Cd3Zn3TeS2Se3 (P31m)

This crystal was built from HgZnSSe (P3m1; itself made from ZnS by substitution) by replacing 33.3% of the S by Te in an ordered pattern, then replacing Hg by Cd.

How was it computed?
Structure relaxed by PBE in our DFT code. Also run on that structure: the hybrid HSE06@PBE (GPAW). Relaxed separately: the machine-learned potential PET-OMat-S.

Computing times, on virtual CPUs of a shared Intel Xeon (Granite Rapids) server
Method | k-points | One run
PBE (our DFT code) | 4×4×4 | not given
GLLB-SC (GPAW) | 4×4×4 | 3 min on 2 CPUs
HSE06@PBE (GPAW) | 2×3×3 | 4 min on 2 CPUs
PET-OMat-S | n/a | under 1 s on 1 CPU
One run is the wall time to compute the 12-atom cell from scratch, at fixed geometry with those k-points, plus any analysis of its bands, orbitals and charges, which differs between methods.

Spin-orbit coupling is left out of the properties listed below, though the crystal holds Te. The formation energy's elemental references include the S8 molecule.

Where are the atoms?
The crystal is trigonal (P31m). Its primitive cell in fractional coordinates:
a, b, c = 6.906, 7.26, 7.26 Å; α, β, γ = 120°, 90°, 90°
Te 0.3604 0.3333 0
S 0.3551 0.6667 0.6667
S 0.3551 0 0.3333
Zn 0.9775 0.3333 0
Zn 0.0127 0.6667 0.6667
Zn 0.0127 0 0.3333
Se 0.8895 0.9927 0.6594
Se 0.8895 0.3333 0.3406
Se 0.8895 0.674 0
Cd 0.5026 0.9728 0.6395
Cd 0.5026 0.3333 0.3605
Cd 0.5026 0.6939 0

What does the calculation predict?
Property | Method and value
Band gap (eV) | PBE gives 0.85, HSE06@PBE gives 1.69
Formation energy (eV/atom) | PBE gives −0.621, PET-OMat-S gives −0.621
Volume per atom (Å³) | PBE gives 26.27, PET-OMat-S gives 26.38
Bulk modulus (GPa) | PBE gives 50, PET-OMat-S gives 49
Harmonic-mean electron mass (m_e) | PBE gives 0.088
Harmonic-mean hole mass (m_e) | PBE gives 0.25

In PBE the gap is direct; the valence edge is mainly S p, Se p and Te p; the conduction edge is mainly Zn s and Cd s.

What is known of its stability?
At 0 K, PBE finds no imaginary vibration at the zone centre.